Orthorhombic Fe4Se3F5 from first principles

This crystal was derived from Fe4O3F5 (Cmcm) by replacing O by Se.

Method
We optimised the atoms and lattice with plane-wave PBEsol in our DFT code, keeping the symmetry. We then ran local-orbital PBE+U (GPAW; U = 4.0 eV on Fe 3d) on the result. For comparison we relaxed it with the machine-learned potential PET-OMat-S.

Computing times, on virtual CPUs of a shared Intel Xeon (Granite Rapids) server
Method | k-points | One run
PBEsol (our DFT code) | 6×6×3 | 1.8 min on 16 CPUs
PBE+U (GPAW) | 6×6×3 | not given
r2SCAN (our DFT code) | 6×6×3 | 2.7 min on 8 CPUs
HSE06 (our DFT code) | 3×3×2 | 12 min on 12 CPUs
PET-OMat-S | n/a | under 1 s on 1 CPU
One run is the wall time to compute the 24-atom cell from scratch, at fixed geometry with those k-points, plus any analysis of its bands, orbitals and charges, which differs between methods.

An atom moved by 0.8 Å as the cell relaxed, so its bonds may not be those that it was built with. The cell's proportions changed by 42% as it relaxed. A machine-learned potential finds that this structure, once disturbed, distorts and gains at least 58 meV per atom. The density of states is a broadened average over interpolated bands, and can be 20% or more from the value at the Fermi level itself. Bulk Fe4Se3F5 was computed with parallel spins. At its relaxed geometry under PBEsol, the lower of two antiparallel starts ends about 150 meV per magnetic atom lower, so the moment, gap and stability given are not the ground state's.

Properties
Formation energy (eV/atom): PBEsol gives −1.048
Spin moment per atom (μB): PBEsol gives 1.22, PBE+U gives 1.26
Volume per atom (Å³): PBEsol gives 15.69, PET-OMat-S gives 17.79
Density of states within 0.4 eV of E_F (states/eV per atom): PBEsol gives 0.80, PBE+U gives 0.22

It has no band gap in PBEsol, and the states at the Fermi level are mainly Fe d.

Stability
At 0 K, PET-OMat-S finds it unstable, with imaginary vibration at the zone centre (down to 95i cm⁻¹).

Structure
data_Fe4Se3F5
_symmetry_space_group_name_H-M 'Cmcm'
_symmetry_Int_Tables_number 63
_cell_length_a 6.9
_cell_length_b 8.806
_cell_length_c 12.399
_cell_angle_alpha 90
_cell_angle_beta 90
_cell_angle_gamma 90
loop_
_atom_site_label
_atom_site_fract_x
_atom_site_fract_y
_atom_site_fract_z
Se1 0 0.2895 0.0027
Se2 0 0.6998 0.25
F1 0.1829 0.0037 0.1284
F2 0 0.3826 0.25
Fe1 0 0 0
Fe2 0 0.0382 0.75
Fe3 0 0.5063 0.1152